MgCdSi2SbP3 (P1)

MgCdSi2SbP3 was built from MgCdSi2P4 (I-4) by replacing 25% of the P by Sb in an ordered pattern.

Structure relaxed by r2SCAN in our DFT code. Also run on that structure: the hybrid HSE06 (VASP). Relaxed separately: PBEsol (our DFT code).

Computing times, on virtual CPUs of a shared AMD EPYC server
Method | k-points | One run
r2SCAN (our DFT code) | 6×6×6 | 2.9 min on 1 CPU
PBEsol (our DFT code) | 6×6×6 | 1.7 min on 1 CPU
HISS+SOC (our DFT code) | 4×4×4 | 8.4 min on 6 CPUs
HSE06 (VASP) | 4×4×4 | not given
One run is the wall time to compute the 8-atom cell from scratch, at fixed geometry with those k-points, plus any analysis of its bands, orbitals and charges, which differs between methods.

Spin-orbit coupling is left out of the properties listed below, though the crystal holds Sb. The formation energy's elemental references include orthorhombic P.

data_MgCdSi2SbP3
_symmetry_space_group_name_H-M 'P1'
_symmetry_Int_Tables_number 1
_cell_length_a 5.81
_cell_length_b 5.936
_cell_length_c 6.687
_cell_angle_alpha 114.65
_cell_angle_beta 115.55
_cell_angle_gamma 90.27
loop_
_atom_site_label
_atom_site_fract_x
_atom_site_fract_y
_atom_site_fract_z
Mg1 0.0112 0.0075 0.9707
Si1 0.479 0.4784 0.9897
Si2 0.7402 0.2717 0.5144
Sb1 0.8418 0.8783 0.2452
P1 0.6212 0.1732 0.7544
P2 0.41 0.3717 0.25
P3 0.1184 0.5787 0.7563
Cd1 0.2782 0.7405 0.5193

At 0 K, r2SCAN finds no imaginary vibration at the zone centre. Its r2SCAN energy of mixing from MgCdSi2P4 and MgCdSi2Sb4 in the I-4 structure is +34 meV/atom.

Property | Method and value
Band gap (eV) | r2SCAN gives 1.32, HSE06 gives 1.66, PBEsol gives 0.94
Formation energy (eV/atom) | r2SCAN gives −0.287, PBEsol gives −0.201
Volume per atom (Å³) | r2SCAN gives 23.03, PBEsol gives 22.71
Mean static permittivity | r2SCAN gives 12.2

In r2SCAN the gap is direct; the valence edge is mainly P p and Sb p.